Crystal record: PdPtNi (P3m1)

PdPtNi was modelled from CoPtNi (P3m1; itself made from Ni by substitution) by replacing Co by Pd.

Method
We optimised the atoms and lattice with plane-wave PBEsol in VASP, keeping the symmetry. We then ran r2SCAN+rVV10 (VASP) on the result. For comparison we relaxed it with the machine-learned potential MACE-MPA-0.

Computing times, on virtual CPUs of a shared server
Method | k-points | One run
PBEsol (VASP) | 18×18×7 | 2.8 min on 2 CPUs
r2SCAN+rVV10 (VASP) | 18×18×7 | 19 min on 4 CPUs
MACE-MPA-0 | n/a | under 1 s on 1 CPU
One run is the wall time to compute the 3-atom cell from scratch, at fixed geometry with those k-points, plus any analysis of its bands, orbitals and charges, which differs between methods.

The plasma energy is the unscreened one, from the bands' slopes on the Fermi surface, which was sampled on a fine grid of its own, and not on the k-mesh. It is not the plasmon's energy, which is shifted by transitions between bands. Among metals that have been measured, Drude fits to optical data mostly come within 10% of such values for simple and noble metals. They are up to about 40% lower for transition metals and their compounds, and lower still for strongly correlated ones. The mean over directions is a root mean square. Spin-orbit coupling can matter with Pt: in tests on metals with 5d elements, it lowered the plasma energy by 5% typically and 17% at most. The spins were started parallel, and another order may lie lower.

Structure
The crystal is trigonal (P3m1). Its primitive cell in extended XYZ format, in Å:
3
Lattice="2.6993 0 0 -1.3496 2.3376 0 0 0 6.4369" pbc="T T T"
Pd 0 1.558 4.388
Ni 0 0 6.431
Pt 1.35 0.779 2.055

Stability
At 0 K, MACE-MPA-0 finds no imaginary vibration in a supercell of 48 atoms.

Properties
Property | Method and value
Formation energy (eV/atom) | PBEsol gives −0.008, MACE-MPA-0 gives −0.012
Spin moment per atom (μB) | PBEsol gives 0.47, r2SCAN+rVV10 gives 0.56
Volume per atom (Å³) | PBEsol gives 13.54, MACE-MPA-0 gives 14.24
Drude plasma energy (mean over directions), in eV | PBEsol gives 6.78

It has no band gap in PBEsol, and the states at the Fermi level are mainly Ni d, Pd d and Pt d.